Relaxed structures: ScTaO4

Hydrostatic pressure was applied to ScTaO4. The atoms and the lattice relaxed at each pressure.

ScTaO4 (P-4m2), at 2.5 GPa, relaxed in PBEsol (VASP):
{"group": "P-4m2", "cell": {"a": 3.475, "c": 5.114}, "sites": [["O", "2g", 0, 0.5, 0.2121], ["O", "2g", 0, 0.5, 0.6845], ["Sc", "1a", 0, 0, 0], ["Ta", "1c", 0.5, 0.5, 0.5]]}

ScTaO4 (P-4m2), at 5 GPa, relaxed in PBEsol (VASP):
{"group": "P-4m2", "cell": {"a": 3.465, "c": 5.083}, "sites": [["O", "2g", 0, 0.5, 0.2137], ["O", "2g", 0, 0.5, 0.6872], ["Sc", "1a", 0, 0, 0], ["Ta", "1c", 0.5, 0.5, 0.5]]}

ScTaO4 (P-4m2), at 7.5 GPa, relaxed in PBEsol (VASP):
{"group": "P-4m2", "cell": {"a": 3.455, "c": 5.055}, "sites": [["O", "2g", 0, 0.5, 0.2152], ["O", "2g", 0, 0.5, 0.6898], ["Sc", "1a", 0, 0, 0], ["Ta", "1c", 0.5, 0.5, 0.5]]}

ScTaO4 (P-4m2), at 10 GPa, relaxed in PBEsol (VASP):
{"group": "P-4m2", "cell": {"a": 3.446, "c": 5.029}, "sites": [["O", "2g", 0, 0.5, 0.2166], ["O", "2g", 0, 0.5, 0.6921], ["Sc", "1a", 0, 0, 0], ["Ta", "1c", 0.5, 0.5, 0.5]]}
